Relaxed structures: Pd

Hydrostatic pressure was applied to Pd. The atoms and the lattice relaxed at each pressure.

Pd (Fm-3m), at 2 GPa, relaxed in PBEsol (VASP):
{"group": "Fm-3m", "cell": {"a": 3.862}, "sites": [["Pd", "4a", 0, 0, 0]]}

Pd (Fm-3m), at 4 GPa, relaxed in PBEsol (VASP):
{"group": "Fm-3m", "cell": {"a": 3.851}, "sites": [["Pd", "4a", 0, 0, 0]]}

Pd (Fm-3m), at 6 GPa, relaxed in PBEsol (VASP):
{"group": "Fm-3m", "cell": {"a": 3.84}, "sites": [["Pd", "4a", 0, 0, 0]]}

Pd (Fm-3m), at 8 GPa, relaxed in PBEsol (VASP):
{"group": "Fm-3m", "cell": {"a": 3.829}, "sites": [["Pd", "4a", 0, 0, 0]]}

Pd (Fm-3m), at 8 GPa, relaxed in PBE (Quantum ESPRESSO):
{"group": "Fm-3m", "cell": {"a": 3.893}, "sites": [["Pd", "4a", 0, 0, 0]]}
